Relaxed structures: Sc2Si2O7

In Sc2Si2O7, one Sc atom in 6 was replaced by Mn, Y or La. All runs used one cell of 33 atoms, in which the atoms and the lattice relaxed.

Mn substituting for Sc in Sc2Si2O7 (C2/m), 1 in 6, spin-polarized, relaxed in HSE06 (VASP):
{"group": "C2", "cell": {"a": 12.631, "b": 8.455, "c": 7.062, "beta": 93.64}, "sites": [["Mn", "2a", 0, 0.0217, 0], ["O", "2b", 0, 0.8514, 0.5], ["O", "4c", 0.0065, 0.4864, 0.7755], ["O", "4c", 0.0066, 0.1689, 0.7874], ["O", "4c", 0.054, 0.8453, 0.1607], ["O", "4c", 0.1052, 0.3273, 0.5031], ["O", "4c", 0.1565, 0.6754, 0.8959], ["O", "4c", 0.1636, 0.9908, 0.8903], ["O", "4c", 0.1681, 0.3252, 0.1698], ["O", "4c", 0.1682, 0.6787, 0.4347], ["O", "4c", 0.1784, 0.994, 0.4376], ["O", "4c", 0.2254, 0.3339, 0.8303], ["Sc", "2a", 0, 0.6454, 0], ["Sc", "4c", 0.1638, 0.5227, 0.6651], ["Sc", "4c", 0.1695, 0.1418, 0.6703], ["Si", "4c", 0.0613, 0.3266, 0.2803], ["Si", "4c", 0.1043, 0.8418, 0.3803], ["Si", "4c", 0.2281, 0.832, 0.9496]]}

Mn substituting for Sc in Sc2Si2O7 (C2/m), 1 in 6, spin-polarized, relaxed in PBEsol (VASP):
{"group": "C2", "cell": {"a": 12.624, "b": 8.432, "c": 7.062, "beta": 93.28}, "sites": [["Mn", "2a", 0, 0.0218, 0], ["O", "2b", 0, 0.853, 0.5], ["O", "4c", 0.0069, 0.4883, 0.7749], ["O", "4c", 0.0078, 0.1672, 0.7869], ["O", "4c", 0.0545, 0.8451, 0.1583], ["O", "4c", 0.1043, 0.3272, 0.5064], ["O", "4c", 0.156, 0.6735, 0.8968], ["O", "4c", 0.1633, 0.9924, 0.8911], ["O", "4c", 0.1681, 0.3241, 0.1711], ["O", "4c", 0.1687, 0.6771, 0.4341], ["O", "4c", 0.1791, 0.9961, 0.4365], ["O", "4c", 0.2258, 0.3341, 0.828], ["Sc", "2a", 0, 0.6448, 0], ["Sc", "4c", 0.1637, 0.5235, 0.6652], ["Sc", "4c", 0.1697, 0.1413, 0.6704], ["Si", "4c", 0.0602, 0.3264, 0.2824], ["Si", "4c", 0.1051, 0.8422, 0.3789], ["Si", "4c", 0.2277, 0.8317, 0.9508]]}

Mn substituting for Sc in Sc2Si2O7 (C2/m), 1 in 6, spin-polarized, relaxed in r2SCAN (VASP):
{"group": "C2", "cell": {"a": 12.638, "b": 8.45, "c": 7.081, "beta": 93.73}, "sites": [["Mn", "2a", 0, 0.0221, 0], ["O", "2b", 0, 0.853, 0.5], ["O", "4c", 0.0062, 0.4866, 0.7748], ["O", "4c", 0.0068, 0.1687, 0.7862], ["O", "4c", 0.054, 0.845, 0.1606], ["O", "4c", 0.1054, 0.3273, 0.5032], ["O", "4c", 0.1566, 0.6748, 0.8971], ["O", "4c", 0.1634, 0.9908, 0.8912], ["O", "4c", 0.168, 0.6786, 0.434], ["O", "4c", 0.1683, 0.3246, 0.1703], ["O", "4c", 0.1784, 0.9947, 0.4363], ["O", "4c", 0.2249, 0.3339, 0.8304], ["Sc", "2a", 0, 0.6449, 0], ["Sc", "4c", 0.1637, 0.5232, 0.6651], ["Sc", "4c", 0.1695, 0.1413, 0.6703], ["Si", "4c", 0.0616, 0.3265, 0.2807], ["Si", "4c", 0.104, 0.8422, 0.3801], ["Si", "4c", 0.2283, 0.8318, 0.95]]}

Y substituting for Sc in Sc2Si2O7 (C2/m), 1 in 6, relaxed in HSE06 (VASP):
{"group": "C2", "cell": {"a": 12.55, "b": 8.578, "c": 7.201, "beta": 93.66}, "sites": [["O", "2b", 0, 0.8403, 0.5], ["O", "4c", 0.0069, 0.491, 0.7744], ["O", "4c", 0.0156, 0.1801, 0.7496], ["O", "4c", 0.0588, 0.8294, 0.1669], ["O", "4c", 0.1139, 0.3423, 0.4967], ["O", "4c", 0.1555, 0.3067, 0.1512], ["O", "4c", 0.1594, 0.6767, 0.8953], ["O", "4c", 0.1706, 0.9866, 0.8799], ["O", "4c", 0.1738, 0.6809, 0.4469], ["O", "4c", 0.1739, 0.9935, 0.4322], ["O", "4c", 0.2251, 0.3342, 0.8308], ["Sc", "2a", 0, 0.645, 0], ["Sc", "4c", 0.1675, 0.5247, 0.6704], ["Sc", "4c", 0.1704, 0.1458, 0.6587], ["Si", "4c", 0.059, 0.3339, 0.2873], ["Si", "4c", 0.105, 0.8354, 0.3831], ["Si", "4c", 0.2332, 0.8289, 0.95], ["Y", "2a", 0, 0.0345, 0]]}

Y substituting for Sc in Sc2Si2O7 (C2/m), 1 in 6, relaxed in PBEsol (VASP):
{"group": "C2", "cell": {"a": 12.536, "b": 8.545, "c": 7.206, "beta": 93.4}, "sites": [["O", "2b", 0, 0.843, 0.5], ["O", "4c", 0.0072, 0.4924, 0.774], ["O", "4c", 0.0166, 0.1777, 0.747], ["O", "4c", 0.059, 0.8303, 0.1641], ["O", "4c", 0.1145, 0.3427, 0.4979], ["O", "4c", 0.154, 0.3029, 0.1475], ["O", "4c", 0.1587, 0.6748, 0.8965], ["O", "4c", 0.1708, 0.9878, 0.8797], ["O", "4c", 0.1737, 0.68, 0.4468], ["O", "4c", 0.1747, 0.9964, 0.4304], ["O", "4c", 0.2257, 0.3342, 0.8274], ["Sc", "2a", 0, 0.6447, 0], ["Sc", "4c", 0.1672, 0.5257, 0.6703], ["Sc", "4c", 0.1709, 0.1449, 0.6582], ["Si", "4c", 0.0585, 0.3333, 0.2884], ["Si", "4c", 0.1055, 0.8365, 0.3813], ["Si", "4c", 0.233, 0.8284, 0.952], ["Y", "2a", 0, 0.0367, 0]]}

Y substituting for Sc in Sc2Si2O7 (C2/m), 1 in 6, relaxed in r2SCAN (VASP):
{"group": "C2", "cell": {"a": 12.551, "b": 8.564, "c": 7.224, "beta": 93.79}, "sites": [["O", "2b", 0, 0.8436, 0.5], ["O", "4c", 0.0064, 0.4909, 0.774], ["O", "4c", 0.0163, 0.1791, 0.7464], ["O", "4c", 0.0582, 0.8305, 0.1666], ["O", "4c", 0.1152, 0.3427, 0.4953], ["O", "4c", 0.1537, 0.3021, 0.1479], ["O", "4c", 0.1595, 0.676, 0.8968], ["O", "4c", 0.1721, 0.9862, 0.8789], ["O", "4c", 0.1729, 0.6816, 0.4467], ["O", "4c", 0.174, 0.9952, 0.4298], ["O", "4c", 0.225, 0.3342, 0.8303], ["Sc", "2a", 0, 0.6451, 0], ["Sc", "4c", 0.1672, 0.5255, 0.6705], ["Sc", "4c", 0.1712, 0.1453, 0.6578], ["Si", "4c", 0.0592, 0.333, 0.2873], ["Si", "4c", 0.1045, 0.8368, 0.3824], ["Si", "4c", 0.2342, 0.828, 0.9507], ["Y", "2a", 0, 0.0372, 0]]}

La substituting for Sc in Sc2Si2O7 (C2/m), 1 in 6, relaxed in HSE06 (VASP):
{"group": "C2", "cell": {"a": 12.535, "b": 8.626, "c": 7.267, "beta": 94.26}, "sites": [["La", "2a", 0, 0.0476, 0], ["O", "2b", 0, 0.8482, 0.5], ["O", "4c", 0.0073, 0.49, 0.7762], ["O", "4c", 0.0207, 0.1834, 0.7273], ["O", "4c", 0.0585, 0.8229, 0.1696], ["O", "4c", 0.1203, 0.3492, 0.4904], ["O", "4c", 0.145, 0.2897, 0.1406], ["O", "4c", 0.1614, 0.6778, 0.8941], ["O", "4c", 0.1731, 0.6851, 0.4547], ["O", "4c", 0.1731, 0.9962, 0.4232], ["O", "4c", 0.1834, 0.9833, 0.8645], ["O", "4c", 0.2241, 0.334, 0.8332], ["Sc", "2a", 0, 0.6456, 0], ["Sc", "4c", 0.1682, 0.525, 0.6739], ["Sc", "4c", 0.1747, 0.1463, 0.6511], ["Si", "4c", 0.0575, 0.3342, 0.2898], ["Si", "4c", 0.1042, 0.8368, 0.3844], ["Si", "4c", 0.2395, 0.8253, 0.9467]]}

La substituting for Sc in Sc2Si2O7 (C2/m), 1 in 6, relaxed in PBEsol (VASP):
{"group": "C2", "cell": {"a": 12.518, "b": 8.596, "c": 7.268, "beta": 93.98}, "sites": [["La", "2a", 0, 0.0488, 0], ["O", "2b", 0, 0.8509, 0.5], ["O", "4c", 0.0078, 0.4912, 0.7756], ["O", "4c", 0.0212, 0.1809, 0.7254], ["O", "4c", 0.0586, 0.8236, 0.1668], ["O", "4c", 0.121, 0.3493, 0.4915], ["O", "4c", 0.144, 0.2875, 0.1378], ["O", "4c", 0.1605, 0.6759, 0.8954], ["O", "4c", 0.1731, 0.6844, 0.4548], ["O", "4c", 0.1738, 0.9991, 0.4214], ["O", "4c", 0.1831, 0.9844, 0.8647], ["O", "4c", 0.2248, 0.3337, 0.8299], ["Sc", "2a", 0, 0.645, 0], ["Sc", "4c", 0.168, 0.5258, 0.6737], ["Sc", "4c", 0.175, 0.1454, 0.651], ["Si", "4c", 0.0573, 0.3336, 0.2908], ["Si", "4c", 0.1047, 0.8379, 0.3826], ["Si", "4c", 0.239, 0.8249, 0.9488]]}

La substituting for Sc in Sc2Si2O7 (C2/m), 1 in 6, relaxed in r2SCAN (VASP):
{"group": "C2", "cell": {"a": 12.536, "b": 8.622, "c": 7.284, "beta": 94.34}, "sites": [["La", "2a", 0, 0.0486, 0], ["O", "2b", 0, 0.8511, 0.5], ["O", "4c", 0.0071, 0.4898, 0.7755], ["O", "4c", 0.0207, 0.1826, 0.7251], ["O", "4c", 0.0581, 0.8231, 0.1695], ["O", "4c", 0.1214, 0.3493, 0.4896], ["O", "4c", 0.1441, 0.2879, 0.1391], ["O", "4c", 0.1614, 0.6772, 0.8953], ["O", "4c", 0.1725, 0.6858, 0.455], ["O", "4c", 0.1731, 0.9976, 0.4208], ["O", "4c", 0.1843, 0.9828, 0.8636], ["O", "4c", 0.2241, 0.3338, 0.8329], ["Sc", "2a", 0, 0.6451, 0], ["Sc", "4c", 0.168, 0.5256, 0.674], ["Sc", "4c", 0.1751, 0.1459, 0.6505], ["Si", "4c", 0.0579, 0.3335, 0.29], ["Si", "4c", 0.1038, 0.8379, 0.3839], ["Si", "4c", 0.24, 0.8247, 0.9472]]}
